Relaxed structures: CaCo2SiP

In CaCo2SiP, every Co atom was replaced by Cu or Ir. Each began in the structure of CaCo2SiP, and the atoms and the lattice relaxed within its symmetry.

CaCo2SiP (I4mm), relaxed in BEEF-vdW (VASP):
{"group": "I4mm", "cell": {"a": 3.855, "c": 9.739}, "sites": [["Ca", "2a", 0, 0, 0], ["Co", "4b", 0, 0.5, 0.2554], ["P", "2a", 0, 0, 0.3744], ["Si", "2a", 0, 0, 0.6304]]}

CaCo2SiP (I4mm), relaxed in LDA (Quantum ESPRESSO):
{"group": "I4mm", "cell": {"a": 3.753, "c": 9.575}, "sites": [["Ca", "2a", 0, 0, 0.9996], ["Co", "4b", 0, 0.5, 0.2559], ["P", "2a", 0, 0, 0.3733], ["Si", "2a", 0, 0, 0.6308]]}

CaCo2SiP (I4mm), relaxed in rSCAN (VASP):
{"group": "I4mm", "cell": {"a": 3.807, "c": 9.752}, "sites": [["Ca", "2a", 0, 0, 0.9996], ["Co", "4b", 0, 0.5, 0.2555], ["P", "2a", 0, 0, 0.3728], ["Si", "2a", 0, 0, 0.6323]]}

CaCo2SiP (I4mm), relaxed in HSE06 (our DFT code):
{"group": "I4mm", "cell": {"a": 3.787, "c": 9.723}, "sites": [["Ca", "2a", 0, 0, 0.9997], ["Co", "4b", 0, 0.5, 0.2556], ["P", "2a", 0, 0, 0.3726], ["Si", "2a", 0, 0, 0.632]]}

CaCo2SiP (I4mm), relaxed in HISS (our DFT code):
{"group": "I4mm", "cell": {"a": 3.785, "c": 9.597}, "sites": [["Ca", "2a", 0, 0, 0.0001], ["Co", "4b", 0, 0.5, 0.2556], ["P", "2a", 0, 0, 0.372], ["Si", "2a", 0, 0, 0.6323]]}

CaCo2SiP (I4mm), relaxed in optB88-vdW (SIESTA):
{"group": "I4mm", "cell": {"a": 3.866, "c": 9.778}, "sites": [["Ca", "2a", 0, 0, 0.0001], ["Co", "4b", 0, 0.5, 0.2552], ["P", "2a", 0, 0, 0.3739], ["Si", "2a", 0, 0, 0.6312]]}

CaCu2SiP (I4mm), relaxed in PBEsol (our DFT code):
{"group": "I4mm", "cell": {"a": 3.954, "c": 9.768}, "sites": [["Ca", "2a", 0, 0, 0.9999], ["Cu", "4b", 0, 0.5, 0.2527], ["P", "2a", 0, 0, 0.3882], ["Si", "2a", 0, 0, 0.6221]]}

CaCu2SiP (I4mm), relaxed in BEEF-vdW (VASP):
{"group": "I4mm", "cell": {"a": 4.038, "c": 9.937}, "sites": [["Ca", "2a", 0, 0, 0.0001], ["Cu", "4b", 0, 0.5, 0.2512], ["P", "2a", 0, 0, 0.3916], ["Si", "2a", 0, 0, 0.6215]]}

CaCu2SiP (I4mm), relaxed in LDA (Quantum ESPRESSO):
{"group": "I4mm", "cell": {"a": 3.907, "c": 9.667}, "sites": [["Ca", "2a", 0, 0, 0.9997], ["Cu", "4b", 0, 0.5, 0.2528], ["P", "2a", 0, 0, 0.388], ["Si", "2a", 0, 0, 0.6222]]}

CaCu2SiP (I4mm), relaxed in rSCAN (VASP):
{"group": "I4mm", "cell": {"a": 3.989, "c": 9.827}, "sites": [["Ca", "2a", 0, 0, 0.9997], ["Cu", "4b", 0, 0.5, 0.2517], ["P", "2a", 0, 0, 0.3902], ["Si", "2a", 0, 0, 0.6224]]}

CaCu2SiP (I4mm), relaxed in HSE06 (our DFT code):
{"group": "I4mm", "cell": {"a": 4.004, "c": 9.944}, "sites": [["Ca", "2a", 0, 0, 0.999], ["Cu", "4b", 0, 0.5, 0.2518], ["P", "2a", 0, 0, 0.3923], ["Si", "2a", 0, 0, 0.6208]]}

CaCu2SiP (I4mm), relaxed in HISS (our DFT code):
{"group": "I4mm", "cell": {"a": 3.997, "c": 9.916}, "sites": [["Ca", "2a", 0, 0, 0.9988], ["Cu", "4b", 0, 0.5, 0.2518], ["P", "2a", 0, 0, 0.3928], ["Si", "2a", 0, 0, 0.6203]]}

CaCu2SiP (I4mm), relaxed in optB88-vdW (SIESTA):
{"group": "I4mm", "cell": {"a": 4.039, "c": 9.938}, "sites": [["Ca", "2a", 0, 0, 0.0004], ["Cu", "4b", 0, 0.5, 0.251], ["P", "2a", 0, 0, 0.3907], ["Si", "2a", 0, 0, 0.6225]]}

CaIr2SiP (I4mm), relaxed in PBEsol (our DFT code):
{"group": "I4mm", "cell": {"a": 4.017, "c": 9.868}, "sites": [["Ca", "2a", 0, 0, 0.0014], ["Ir", "4b", 0, 0.5, 0.2547], ["P", "2a", 0, 0, 0.3817], ["Si", "2a", 0, 0, 0.6231]]}

CaIr2SiP (I4mm), relaxed in BEEF-vdW (VASP):
{"group": "I4mm", "cell": {"a": 4.073, "c": 9.941}, "sites": [["Ca", "2a", 0, 0, 0.0017], ["Ir", "4b", 0, 0.5, 0.2541], ["P", "2a", 0, 0, 0.3826], ["Si", "2a", 0, 0, 0.6231]]}

CaIr2SiP (I4mm), relaxed in LDA (Quantum ESPRESSO):
{"group": "I4mm", "cell": {"a": 3.993, "c": 9.781}, "sites": [["Ca", "2a", 0, 0, 0.0013], ["Ir", "4b", 0, 0.5, 0.2546], ["P", "2a", 0, 0, 0.3824], ["Si", "2a", 0, 0, 0.6226]]}

CaIr2SiP (I4mm), relaxed in rSCAN (VASP):
{"group": "I4mm", "cell": {"a": 4.045, "c": 9.898}, "sites": [["Ca", "2a", 0, 0, 0.0014], ["Ir", "4b", 0, 0.5, 0.2542], ["P", "2a", 0, 0, 0.3818], ["Si", "2a", 0, 0, 0.6241]]}

CaIr2SiP (I4mm), relaxed in HSE06 (our DFT code):
{"group": "I4mm", "cell": {"a": 4.026, "c": 9.888}, "sites": [["Ca", "2a", 0, 0, 0.0015], ["Ir", "4b", 0, 0.5, 0.2546], ["P", "2a", 0, 0, 0.3806], ["Si", "2a", 0, 0, 0.6243]]}

CaIr2SiP (I4mm), relaxed in HISS (our DFT code):
{"group": "I4mm", "cell": {"a": 4.014, "c": 9.831}, "sites": [["Ca", "2a", 0, 0, 0.0016], ["Ir", "4b", 0, 0.5, 0.2546], ["P", "2a", 0, 0, 0.3805], ["Si", "2a", 0, 0, 0.6243]]}

CaIr2SiP (I4mm), relaxed in optB88-vdW (SIESTA):
{"group": "I4mm", "cell": {"a": 4.088, "c": 9.969}, "sites": [["Ca", "2a", 0, 0, 0.0017], ["Ir", "4b", 0, 0.5, 0.2538], ["P", "2a", 0, 0, 0.3832], ["Si", "2a", 0, 0, 0.6231]]}

CaIr2SiP (I4mm), held on the lattice of CaCo2SiP, relaxed in r2SCAN (our DFT code):
{"group": "I4mm", "cell": {"a": 3.804, "c": 9.781}, "sites": [["Ca", "2a", 0, 0, 0.0011], ["Ir", "4b", 0, 0.5, 0.2547], ["P", "2a", 0, 0, 0.3866], ["Si", "2a", 0, 0, 0.6184]]}

CaIr2SiP (I4mm), held on the lattice of CaCo2SiP, relaxed in PBEsol (our DFT code):
{"group": "I4mm", "cell": {"a": 3.791, "c": 9.671}, "sites": [["Ca", "2a", 0, 0, 0.0013], ["Ir", "4b", 0, 0.5, 0.255], ["P", "2a", 0, 0, 0.3873], ["Si", "2a", 0, 0, 0.6171]]}

CaIr2SiP (I4mm), held on the lattice of CaCo2SiP, relaxed in BEEF-vdW (VASP):
{"group": "I4mm", "cell": {"a": 3.855, "c": 9.74}, "sites": [["Ca", "2a", 0, 0, 0.0015], ["Ir", "4b", 0, 0.5, 0.2546], ["P", "2a", 0, 0, 0.3874], ["Si", "2a", 0, 0, 0.6175]]}

CaIr2SiP (I4mm), held on the lattice of CaCo2SiP, relaxed in LDA (Quantum ESPRESSO):
{"group": "I4mm", "cell": {"a": 3.753, "c": 9.575}, "sites": [["Ca", "2a", 0, 0, 0.0013], ["Ir", "4b", 0, 0.5, 0.2549], ["P", "2a", 0, 0, 0.3883], ["Si", "2a", 0, 0, 0.6164]]}

CaIr2SiP (I4mm), held on the lattice of CaCo2SiP, relaxed in rSCAN (VASP):
{"group": "I4mm", "cell": {"a": 3.807, "c": 9.751}, "sites": [["Ca", "2a", 0, 0, 0.0012], ["Ir", "4b", 0, 0.5, 0.2546], ["P", "2a", 0, 0, 0.3873], ["Si", "2a", 0, 0, 0.6179]]}

CaIr2SiP (I4mm), held on the lattice of CaCo2SiP, relaxed in HSE06 (our DFT code):
{"group": "I4mm", "cell": {"a": 3.787, "c": 9.724}, "sites": [["Ca", "2a", 0, 0, 0.0014], ["Ir", "4b", 0, 0.5, 0.255], ["P", "2a", 0, 0, 0.386], ["Si", "2a", 0, 0, 0.6183]]}

CaIr2SiP (I4mm), held on the lattice of CaCo2SiP, relaxed in HISS (our DFT code):
{"group": "I4mm", "cell": {"a": 3.786, "c": 9.598}, "sites": [["Ca", "2a", 0, 0, 0.0016], ["Ir", "4b", 0, 0.5, 0.255], ["P", "2a", 0, 0, 0.3856], ["Si", "2a", 0, 0, 0.6185]]}

CaIr2SiP (I4mm), held on the lattice of CaCo2SiP, relaxed in optB88-vdW (SIESTA):
{"group": "I4mm", "cell": {"a": 3.866, "c": 9.778}, "sites": [["Ca", "2a", 0, 0, 0.0015], ["Ir", "4b", 0, 0.5, 0.2543], ["P", "2a", 0, 0, 0.3879], ["Si", "2a", 0, 0, 0.6176]]}
